Relaxed structures: GeSi3

Biaxial strain was applied to GeSi3 in the (100) plane. Positive strain is tensile. Indices refer to the conventional cell of the ordered crystal (P2/m). On the cubic axes of the simpler crystal in which Si and Ge aren't told apart, (100) is of the type {111}. The atoms and the rest of the lattice relaxed, so that the only stress is the imposed one.

GeSi3 (P2/m), relaxed in LDA (VASP):
{"group": "P2/m", "cell": {"a": 6.688, "b": 3.873, "c": 6.692, "beta": 109.4}, "sites": [["Ge", "2n", 0.3079, 0.5, 0.4359], ["Si", "2m", 0.1847, 0, 0.5656], ["Si", "2m", 0.3123, 0, 0.9377], ["Si", "2n", 0.186, 0.5, 0.058]]}

GeSi3 (P2/m), -0.8% biaxial strain in the (100) plane, relaxed in r2SCAN (our DFT code):
{"group": "P2/m", "cell": {"a": 6.671, "b": 3.858, "c": 6.737, "beta": 109.22}, "sites": [["Ge", "2n", 0.4363, 0.5, 0.309], ["Si", "2m", 0.0621, 0, 0.687], ["Si", "2m", 0.4351, 0, 0.8157], ["Si", "2n", 0.0583, 0.5, 0.1854]]}

GeSi3 (P2/m), -0.8% biaxial strain in the (100) plane, relaxed in PBEsol (our DFT code):
{"group": "P2/m", "cell": {"a": 6.658, "b": 3.858, "c": 6.725, "beta": 109.17}, "sites": [["Ge", "2n", 0.4363, 0.5, 0.3088], ["Si", "2m", 0.062, 0, 0.687], ["Si", "2m", 0.4349, 0, 0.8158], ["Si", "2n", 0.058, 0.5, 0.1853]]}

GeSi3 (P2/m), -1.6% biaxial strain in the (100) plane, relaxed in r2SCAN (our DFT code):
{"group": "P2/m", "cell": {"a": 6.617, "b": 3.827, "c": 6.751, "beta": 109.02}, "sites": [["Ge", "2n", 0.4365, 0.5, 0.3098], ["Si", "2m", 0.0619, 0, 0.6863], ["Si", "2m", 0.4353, 0, 0.8164], ["Si", "2n", 0.058, 0.5, 0.1847]]}

GeSi3 (P2/m), -1.6% biaxial strain in the (100) plane, relaxed in PBEsol (our DFT code):
{"group": "P2/m", "cell": {"a": 6.604, "b": 3.826, "c": 6.742, "beta": 108.96}, "sites": [["Ge", "2n", 0.4366, 0.5, 0.3098], ["Si", "2m", 0.0617, 0, 0.6861], ["Si", "2m", 0.4351, 0, 0.8166], ["Si", "2n", 0.0577, 0.5, 0.1845]]}

GeSi3 (P2/m), -2.4% biaxial strain in the (100) plane, relaxed in r2SCAN (our DFT code):
{"group": "P2/m", "cell": {"a": 6.564, "b": 3.796, "c": 6.766, "beta": 108.82}, "sites": [["Ge", "2n", 0.4368, 0.5, 0.3107], ["Si", "2m", 0.0616, 0, 0.6856], ["Si", "2m", 0.4355, 0, 0.8171], ["Si", "2n", 0.0577, 0.5, 0.1839]]}

GeSi3 (P2/m), -2.4% biaxial strain in the (100) plane, relaxed in PBEsol (our DFT code):
{"group": "P2/m", "cell": {"a": 6.55, "b": 3.795, "c": 6.762, "beta": 108.77}, "sites": [["Ge", "2n", 0.4369, 0.5, 0.3108], ["Si", "2m", 0.0613, 0, 0.6852], ["Si", "2m", 0.4353, 0, 0.8176], ["Si", "2n", 0.0573, 0.5, 0.1837]]}

GeSi3 (P2/m), -2.4% biaxial strain in the (100) plane, relaxed in LDA (VASP):
{"group": "P2/m", "cell": {"a": 6.533, "b": 3.78, "c": 6.744, "beta": 108.81}, "sites": [["Ge", "2n", 0.4368, 0.5, 0.3107], ["Si", "2m", 0.0613, 0, 0.6851], ["Si", "2m", 0.4348, 0, 0.8179], ["Si", "2n", 0.0569, 0.5, 0.1835]]}

GeSi3 (P2/m), -2.4% biaxial strain in the (100) plane, other dimensions held, relaxed in r2SCAN (our DFT code):
{"group": "P2/m", "cell": {"a": 6.564, "b": 3.796, "c": 6.706, "beta": 108.98}, "sites": [["Ge", "2n", 0.4366, 0.5, 0.3101], ["Si", "2m", 0.0617, 0, 0.686], ["Si", "2m", 0.4353, 0, 0.8165], ["Si", "2n", 0.0579, 0.5, 0.1845]]}

GeSi3 (P2/m), -2.4% biaxial strain in the (100) plane, other dimensions held, relaxed in PBEsol (our DFT code):
{"group": "P2/m", "cell": {"a": 6.55, "b": 3.795, "c": 6.69, "beta": 108.91}, "sites": [["Ge", "2n", 0.4366, 0.5, 0.3099], ["Si", "2m", 0.0615, 0, 0.6859], ["Si", "2m", 0.4351, 0, 0.8167], ["Si", "2n", 0.0576, 0.5, 0.1844]]}
